Relaxed structures: Hf2TiNiSi8

One point defect at a time was put into Hf2TiNiSi8: Si vacancy (next to 2 Ni and 2 Si); Hf interstitial. The perfect cell has 24 atoms. Its lattice was held, and the atoms relaxed.

A neutral Si vacancy (next to 2 Ni and 2 Si) in Hf2TiNiSi8 (Pm), 24-atom cell, relaxed in PBEsol (VASP):
23
Lattice="7.129 0 0 0 2.218 7.2003 -3.5645 -6.9593 -0.0048" pbc="T T T"
Si -0.321 -1.301 0.289
Si 3.886 -1.301 0.289
Si 0.029 -5.208 0.964
Si 3.535 -5.208 0.964
Hf -1.782 -3.238 1.488
Hf 1.782 -3.193 1.527
Ti 1.782 0.085 1.708
Ti 5.347 0.19 1.807
Si -1.782 -5.02 3.539
Si -0.024 -3.235 3.606
Si 3.588 -3.235 3.606
Si 1.782 -4.995 3.718
Si 1.782 -1.536 3.739
Si 0.007 0.199 3.673
Si 3.558 0.199 3.673
Si 5.347 -1.507 3.78
Ni -0.093 -4.967 5.228
Ni 3.658 -4.967 5.228
Hf 0.051 -1.491 5.858
Hf 3.513 -1.491 5.858
Si 1.782 -3.801 6.449
Si 1.782 0.756 6.457
Si -1.782 -3.458 6.564

A neutral Hf interstitial in Hf2TiNiSi8 (Pm), 24-atom cell, relaxed in PBEsol (VASP):
25
Lattice="7.129 0 0 0 2.218 7.2003 -3.5645 -6.9593 -0.0048" pbc="T T T"
Si 3.636 -5.31 0.866
Si 0.071 -5.244 0.864
Si 0.071 -1.347 0.946
Hf -1.767 -3.273 1.253
Hf 1.91 -3.273 1.253
Ti 1.87 0.221 1.842
Ti 5.402 0.221 1.842
Si 3.636 -1.448 1.991
Si 0.071 -3.028 3.135
Si -1.683 -4.861 3.476
Si 1.826 -4.861 3.476
Si 3.636 -3.264 3.501
Si 1.856 -1.465 3.712
Si 5.415 -1.465 3.712
Si 0.071 0.254 3.703
Si 3.636 0.403 3.982
Ni 0.071 -4.38 4.814
Ni 3.636 -4.854 5.111
Hf 0.071 -1.913 5.632
Hf 3.636 -1.692 5.736
Si 1.356 0.326 6.105
Si 5.916 0.326 6.105
Si -1.784 -3.732 6.418
Si 1.927 -3.732 6.418
Hf 3.636 1.323 6.788
